Crystal record: LaFeAl4 (Pmma)

The starting structure is a calculated one, made by putting other elements into a structure from the Materials Project or the Crystallography Open Database and relaxing it with the learned potential PET-OMat.

How was it computed?
The geometry is from r2SCAN (our DFT code, 500 eV cutoff) under symmetry constraints. Single-point runs followed with the hybrid HSE06 (our DFT code). Values from PBEsol (our DFT code) follow a separate relaxation.

Computing times, on virtual CPUs of a shared AMD EPYC server
Method | k-points | One run
r2SCAN (our DFT code) | 4×8×5 | 87 s on 1 CPU
r2SCAN (VASP) | 4×8×5 | not given
PBEsol (our DFT code) | 4×8×5 | 47 s on 1 CPU
r2SCAN+SOC (VASP) | 4×8×5 | not given
r2SCAN (our DFT code, second run) | 4×8×5 | 64 s on 1 CPU
TM (VASP) | 4×8×5 | not given
HSE06 (our DFT code) | 4×8×5 | 1.9 min on 4 CPUs
PBEsol+DMFT (w2dynamics) | 8×6×4 | not given
One run is the wall time to compute the 12-atom cell from scratch, at fixed geometry with those k-points, plus any analysis of its bands, orbitals and charges, which differs between methods. DMFT's k-points and times are for primitive cells, which can have fewer atoms, and one run covers its bands and all the iterations of its loop.

The properties listed below are for a state with no moment on Fe. HSE06 tends to make a metal's bands too wide and its moments too large, so a GGA is often nearer to measurement. The density of states is a broadened average over interpolated bands, and can be 20% or more from the value at the Fermi level itself.

Where are the atoms?
The crystal is orthorhombic (Pmma). Its primitive cell in extended XYZ format, in Å:
12
Lattice="7.6778 0 0 0 4.0686 0 0 0 7.0155" pbc="T T T"
Al 0 0 0
Al 3.839 0 0
Al 1.919 2.034 0.281
Al 5.758 2.034 6.734
Al 0.564 2.034 5
Al 7.114 2.034 2.015
Al 3.275 2.034 5
Al 4.403 2.034 2.015
Fe 1.919 0 5.728
Fe 5.758 0 1.288
La 1.919 0 2.701
La 5.758 0 4.315

What is known of its stability?
At 0 K, PBEsol finds no imaginary vibration at the zone centre.

What does the calculation predict?
Property | r2SCAN | HSE06 | PBEsol
Formation energy (eV/atom) | −0.373 | n/a | −0.445
Volume per atom (Å³) | 18.26 | n/a | 17.86
Bulk modulus (GPa) | n/a | n/a | 89
Density of states within 0.4 eV of E_F (states/eV per atom) | 0.58 | 0.43 | 0.61
Shear modulus (GPa) | n/a | n/a | 60

It has no band gap in r2SCAN. It has none in HSE06 either. The machine-learned potential SevenNet-l3i5 disagrees on the shear modulus, giving 39 GPa. Dynamical mean-field theory (PBEsol+DMFT in w2dynamics; U = 6.6 eV and J = 0.82 eV on Fe d; no 4f states) describes the paramagnet at 600 K. Such results depend on U and J. The paramagnet is a Fermi liquid. It has a mass enhancement of 1.3 and no large unscreened d moment.